Relaxed structures: Hf2Pt3S7Se3

One point defect at a time was put into a sheet of Hf2Pt3S7Se3: Pt-on-Hf antisite (next to 1 S and 5 Se); Se vacancy (site 1 of 3). The perfect cell has 30 atoms. Its lattice was held, and the atoms relaxed.

A sheet of Hf2Pt3S7Se3, relaxed in PBEsol:
30
Lattice="15.2055 -0.0367 0 -0.8528 7.1427 0 0 0 16.329" pbc="T T F"
Se 14.071 1.656 6.578
S 10.694 3.081 6.591
Se 13.645 5.228 6.578
S 10.268 6.653 6.591
S 2.178 0.22 6.857
S 8.026 0.917 6.879
S 4.782 2.337 6.939
S 1.752 3.791 6.857
S 7.599 4.488 6.879
S 4.355 5.908 6.939
Pt 6.011 0.674 8.129
Hf 11.846 1.41 8.057
Pt 8.801 2.821 8.097
Pt 5.585 4.245 8.129
Hf 11.42 4.981 8.057
Pt 8.375 6.392 8.097
Hf 0.079 0.116 8.232
Pt 2.795 2.104 8.204
Hf -0.347 3.687 8.232
Pt 2.369 5.675 8.204
S 6.808 2.579 9.32
S 6.381 6.151 9.32
S 4.017 0.437 9.395
S 3.591 4.008 9.395
S 9.802 1.129 9.477
S 9.375 4.7 9.477
Se 12.662 3.322 9.721
Se 12.236 6.894 9.721
Se 0.882 1.938 9.878
Se 0.455 5.51 9.878

A neutral Pt-on-Hf antisite (next to 1 S and 5 Se) in a sheet of Hf2Pt3S7Se3, 30-atom cell, relaxed in PBEsol:
30
Lattice="15.2055 -0.0367 0 -0.8528 7.1427 0 0 0 16.329" pbc="T T F"
Se 14.062 1.662 6.41
S 10.688 3.208 6.59
S 10.245 6.805 6.596
Se 13.67 5.11 6.727
S 2.211 0.191 6.879
S 8.053 0.903 6.891
S 7.595 4.47 6.888
S 4.802 2.316 6.962
S 4.389 5.872 6.959
S 1.572 3.714 7.069
Hf 11.971 1.647 8.026
Hf 0.054 0.197 8.149
Pt 6.043 0.646 8.141
Pt 8.819 2.814 8.096
Hf 11.314 5.17 8.061
Pt 8.394 6.376 8.101
Pt 2.821 2.072 8.249
Pt 14.725 3.387 8.213
Pt 5.603 4.216 8.162
Pt 2.383 5.635 8.226
S 6.838 2.542 9.338
S 6.408 6.128 9.338
S 4.059 0.394 9.409
S 9.901 1.131 9.404
S 3.605 3.981 9.428
S 9.36 4.684 9.512
Se 0.321 5.322 9.614
Se 12.685 3.444 9.729
Se 12.263 7.006 9.695
Se 0.867 1.973 9.841

A neutral Se vacancy (site 1 of 3) in a sheet of Hf2Pt3S7Se3, 30-atom cell, relaxed in PBEsol:
29
Lattice="15.2055 -0.0367 0 -0.8528 7.1427 0 0 0 16.329" pbc="T T F"
S 10.772 3.062 6.64
S 4.561 5.961 6.621
S 10.336 6.642 6.645
S 1.955 0.274 6.795
S 8.036 0.953 6.785
S 4.696 2.349 6.783
S 1.534 3.735 6.798
S 7.661 4.509 6.801
Se 13.854 5.236 6.825
Pt 5.553 4.27 7.939
Pt 2.225 5.683 7.934
Pt 5.975 0.69 7.954
Pt 8.351 6.414 8.047
Pt 2.746 2.124 8.108
Pt 8.782 2.835 8.063
Hf 11.605 4.968 8.092
Hf 11.501 1.344 8.251
Hf -0.02 3.834 8.702
Hf -0.383 6.988 8.701
S 3.546 4.122 9.148
S 3.982 0.365 9.162
S 6.706 2.605 9.202
S 6.306 6.157 9.159
S 9.4 4.734 9.414
S 9.557 1.111 9.581
Se 12.319 6.998 9.645
Se 12.756 3.189 9.67
Se 1.058 1.94 10.064
Se 0.214 5.459 10.592
